Relaxed structures: Zr5Mo

Films of Zr5Mo with (110) faces were cut to different thicknesses. Each has the bulk's composition, and bare surfaces. The in-plane lattice was held at the bulk's, and all atoms relaxed.

Zr5Mo (P4/mmm), relaxed in PBEsol:
{"group": "P4/mmm", "cell": {"a": 3.304, "c": 11.463}, "sites": [["Mo", "1d", 0.5, 0.5, 0.5], ["Zr", "1a", 0, 0, 0], ["Zr", "2g", 0, 0, 0.3615], ["Zr", "2h", 0.5, 0.5, 0.1802]]}

Zr5Mo (P4/mmm), relaxed in r2SCAN+SOC:
{"group": "P4/mmm", "cell": {"a": 3.348, "c": 11.669}, "sites": [["Mo", "1d", 0.5, 0.5, 0.5], ["Zr", "1a", 0, 0, 0], ["Zr", "2g", 0, 0, 0.3638], ["Zr", "2h", 0.5, 0.5, 0.1808]]}

The (110) surface of Zr5Mo (P4/mmm), 4.7 Å film, relaxed in r2SCAN:
12
Lattice="11.6706 0 0 0 4.735 0 0 0 15.3365" pbc="T T F"
Zr 4.248 2.368 6.532
Zr 7.422 2.368 6.532
Zr 2.129 0 6.659
Mo 5.835 0 6.659
Zr 9.542 0 6.659
Zr 0 2.368 6.661
Zr 0 0 8.675
Zr 2.129 2.368 8.677
Mo 5.835 2.368 8.677
Zr 9.542 2.368 8.677
Zr 4.248 0 8.805
Zr 7.422 0 8.805

The (110) surface of Zr5Mo (P4/mmm), 4.7 Å film, relaxed in PBEsol:
12
Lattice="11.4633 0 0 0 4.673 0 0 0 15.3365" pbc="T T F"
Zr 4.148 2.337 6.529
Zr 7.316 2.337 6.529
Zr 2.081 0 6.661
Mo 5.732 0 6.674
Zr 9.382 0 6.661
Zr 0 2.337 6.655
Zr 0 0 8.681
Zr 2.081 2.337 8.675
Mo 5.732 2.337 8.662
Zr 9.382 2.337 8.675
Zr 4.148 0 8.808
Zr 7.316 0 8.808

The (110) surface of Zr5Mo (P4/mmm), 4.7 Å film, relaxed in r2SCAN+SOC:
12
Lattice="11.6692 0 0 0 4.7353 0 0 0 15.3365" pbc="T T F"
Zr 4.247 2.368 6.531
Zr 7.422 2.368 6.531
Zr 2.129 0 6.658
Mo 5.835 0 6.659
Zr 9.54 0 6.658
Zr 0 2.368 6.661
Zr 0 0 8.675
Zr 2.129 2.368 8.678
Mo 5.835 2.368 8.677
Zr 9.54 2.368 8.678
Zr 4.247 0 8.806
Zr 7.422 0 8.806

The (110) surface of Zr5Mo (P4/mmm), 7.0 Å film, relaxed in r2SCAN:
18
Lattice="11.6706 0 0 0 4.735 0 0 0 17.673" pbc="T T F"
Zr 4.273 2.368 6.534
Zr 7.398 2.368 6.534
Zr 2.124 0 6.645
Mo 5.835 0 6.563
Zr 9.546 0 6.645
Zr 0 2.368 6.669
Zr 0 0 8.836
Zr 4.214 0 8.836
Zr 7.457 0 8.836
Zr 2.146 2.368 8.836
Mo 5.835 2.368 8.836
Zr 9.525 2.368 8.836
Zr 2.124 0 11.028
Zr 9.546 0 11.028
Zr 0 2.368 11.004
Mo 5.835 0 11.11
Zr 4.273 2.368 11.139
Zr 7.398 2.368 11.139

The (110) surface of Zr5Mo (P4/mmm), 7.0 Å film, relaxed in PBEsol:
18
Lattice="11.4633 0 0 0 4.673 0 0 0 17.673" pbc="T T F"
Zr 4.178 2.337 6.54
Zr 7.286 2.337 6.54
Mo 5.732 0 6.599
Zr 2.075 0 6.655
Zr 9.389 0 6.655
Zr 0 2.337 6.692
Zr 0 0 8.836
Zr 4.111 0 8.836
Zr 7.352 0 8.836
Zr 2.111 2.337 8.836
Mo 5.732 2.337 8.836
Zr 9.353 2.337 8.836
Zr 2.075 0 11.018
Zr 9.389 0 11.018
Zr 0 2.337 10.981
Mo 5.732 0 11.074
Zr 4.178 2.337 11.133
Zr 7.286 2.337 11.133

The (110) surface of Zr5Mo (P4/mmm), 7.0 Å film, relaxed in r2SCAN+SOC:
18
Lattice="11.6692 0 0 0 4.7353 0 0 0 17.673" pbc="T T F"
Zr 4.271 2.368 6.534
Zr 7.398 2.368 6.534
Zr 2.124 0 6.643
Mo 5.835 0 6.563
Zr 9.545 0 6.643
Zr 0 2.368 6.67
Zr 0 0 8.836
Zr 4.212 0 8.836
Zr 7.457 0 8.836
Zr 2.145 2.368 8.836
Mo 5.835 2.368 8.836
Zr 9.525 2.368 8.836
Zr 2.124 0 11.03
Zr 9.545 0 11.03
Zr 0 2.368 11.003
Mo 5.835 0 11.11
Zr 4.271 2.368 11.139
Zr 7.398 2.368 11.139

The (110) surface of Zr5Mo (P4/mmm), 9.3 Å film, relaxed in r2SCAN:
24
Lattice="11.6706 0 0 0 4.735 0 0 0 20.0094" pbc="T T F"
Zr 2.179 0 6.5
Zr 9.492 0 6.5
Zr 0 2.368 6.47
Zr 4.287 2.368 6.502
Zr 7.383 2.368 6.502
Mo 5.835 0 6.558
Zr 0 0 8.552
Zr 2.07 2.368 8.585
Zr 9.601 2.368 8.585
Zr 4.215 0 8.765
Zr 7.455 0 8.765
Mo 5.835 2.368 8.817
Mo 5.835 0 11.193
Zr 4.215 2.368 11.245
Zr 7.455 2.368 11.245
Zr 2.07 0 11.425
Zr 9.601 0 11.425
Zr 0 2.368 11.458
Zr 0 0 13.54
Zr 4.287 0 13.508
Zr 7.383 0 13.508
Zr 2.179 2.368 13.509
Mo 5.835 2.368 13.452
Zr 9.492 2.368 13.509

The (110) surface of Zr5Mo (P4/mmm), 9.3 Å film, relaxed in PBEsol:
24
Lattice="11.4633 0 0 0 4.673 0 0 0 20.0094" pbc="T T F"
Zr 4.18 2.337 6.512
Zr 7.284 2.337 6.512
Zr 2.066 0 6.605
Mo 5.732 0 6.62
Zr 9.397 0 6.605
Zr 0 2.337 6.618
Zr 2.071 2.337 8.681
Zr 9.392 2.337 8.681
Zr 0 0 8.782
Zr 4.131 0 8.794
Zr 7.333 0 8.794
Mo 5.732 2.337 8.8
Mo 5.732 0 11.209
Zr 0 2.337 11.228
Zr 4.131 2.337 11.215
Zr 7.333 2.337 11.215
Zr 2.071 0 11.328
Zr 9.392 0 11.328
Zr 0 0 13.391
Zr 2.066 2.337 13.404
Mo 5.732 2.337 13.39
Zr 9.397 2.337 13.404
Zr 4.18 0 13.498
Zr 7.284 0 13.498

The (110) surface of Zr5Mo (P4/mmm), 9.3 Å film, relaxed in r2SCAN+SOC:
24
Lattice="11.6692 0 0 0 4.7353 0 0 0 20.0094" pbc="T T F"
Zr 2.179 0 6.5
Zr 9.49 0 6.5
Zr 0 2.368 6.469
Zr 4.286 2.368 6.502
Zr 7.383 2.368 6.502
Mo 5.835 0 6.558
Zr 0 0 8.553
Zr 2.069 2.368 8.584
Zr 9.6 2.368 8.584
Zr 4.214 0 8.765
Zr 7.455 0 8.765
Mo 5.835 2.368 8.817
Mo 5.835 0 11.192
Zr 4.214 2.368 11.244
Zr 7.455 2.368 11.244
Zr 2.069 0 11.425
Zr 9.6 0 11.425
Zr 0 2.368 11.457
Zr 0 0 13.54
Zr 4.286 0 13.508
Zr 7.383 0 13.508
Zr 2.179 2.368 13.509
Mo 5.835 2.368 13.452
Zr 9.49 2.368 13.509
